Relaxed structures: VSn2S3Se3

Sheets with different numbers of (001) layers were taken from layered VSn2S3Se3, stacked as in the bulk. Indices refer to the conventional cell of the ordered crystal (Cm). Each sheet stands free in vacuum, and its atoms and in-plane lattice relaxed.

A sheet of VSn2S3Se3 (Cm), 1 layer, spin-polarized, relaxed in PBE+D3(BJ) (VASP):
9
Lattice="9.8783 0.0008 0 -0.6537 3.533 0 0 0 16.1248" pbc="T T F"
S 2.036 0.377 6.439
Se 8.156 1.509 6.587
Se 5.215 2.792 6.687
Sn 2.862 2.357 7.842
Sn 9.218 3.532 8.029
V 6.364 1.178 8.423
S 4.389 0.812 9.387
S 7.059 3.133 9.536
Se 0.825 1.98 9.637

A sheet of VSn2S3Se3 (Cm), 2 layers, spin-polarized, relaxed in PBE+D3(BJ) (VASP):
18
Lattice="9.8859 0.0009 0 -0.6542 3.5355 0 0 0 21.877" pbc="T T F"
S 2.064 0.382 6.418
Se 8.149 1.508 6.522
Se 5.192 2.789 6.656
Sn 2.864 2.358 7.851
Sn 9.221 3.534 7.944
V 6.365 1.178 8.37
S 4.421 0.818 9.392
S 7.058 3.134 9.469
Se 0.782 1.973 9.583
S 2.266 0.419 12.266
Se 8.374 1.549 12.358
Se 5.378 2.823 12.472
Sn 3.068 2.396 13.686
Sn 0.185 0.034 13.8
V 6.554 1.213 14.184
S 4.599 0.851 15.208
S 7.257 3.171 15.294
Se 0.997 2.013 15.43
